Relaxed structures: Ti3FeIr2

In Ti3FeIr2, a fraction x of the Ir atoms was replaced by Co. Every composition used one cell of 12 atoms with 4 of these sites, and the atoms and the lattice relaxed.

Ti3FeIr2 (P4/mmm), relaxed in PBEsol:
{"group": "P4/mmm", "cell": {"a": 2.915, "c": 9.807}, "sites": [["Fe", "1d", 0.5, 0.5, 0.5], ["Ir", "2h", 0.5, 0.5, 0.1806], ["Ti", "1a", 0, 0, 0], ["Ti", "2g", 0, 0, 0.3495]]}

Ti6Fe2CoIr3 (I4mm), spin-polarized, relaxed in PBEsol:
{"group": "I4mm", "cell": {"a": 4.14, "c": 19.044}, "sites": [["Co", "2a", 0, 0, 0.092], ["Fe", "2a", 0, 0, 0.2485], ["Fe", "2a", 0, 0, 0.7492], ["Ir", "2a", 0, 0, 0.4114], ["Ir", "2a", 0, 0, 0.5876], ["Ir", "2a", 0, 0, 0.9127], ["Ti", "4b", 0, 0.5, 0.003], ["Ti", "4b", 0, 0.5, 0.1712], ["Ti", "4b", 0, 0.5, 0.3252]]}

Ti3FeCoIr (I4/mmm), spin-polarized, relaxed in PBEsol:
{"group": "I4/mmm", "cell": {"a": 4.225, "c": 17.987}, "sites": [["Co", "4e", 0, 0, 0.335], ["Fe", "2a", 0, 0, 0], ["Fe", "2b", 0, 0, 0.5], ["Ir", "4e", 0, 0, 0.1658], ["Ti", "4d", 0, 0.5, 0.25], ["Ti", "8g", 0, 0.5, 0.0791]]}

Ti3FeCo2 (P4/mmm), spin-polarized, relaxed in r2SCAN (doubtful):
{"group": "P4/mmm", "cell": {"a": 2.986, "c": 8.953}, "sites": [["Co", "2h", 0.5, 0.5, 0.1653], ["Fe", "1d", 0.5, 0.5, 0.5], ["Ti", "1a", 0, 0, 0], ["Ti", "2g", 0, 0, 0.3363]]}

Ti3FeCo2 (P4/mmm), spin-polarized, relaxed in PBEsol:
{"group": "P4/mmm", "cell": {"a": 2.927, "c": 8.829}, "sites": [["Co", "2h", 0.5, 0.5, 0.1669], ["Fe", "1d", 0.5, 0.5, 0.5], ["Ti", "1a", 0, 0, 0], ["Ti", "2g", 0, 0, 0.3357]]}
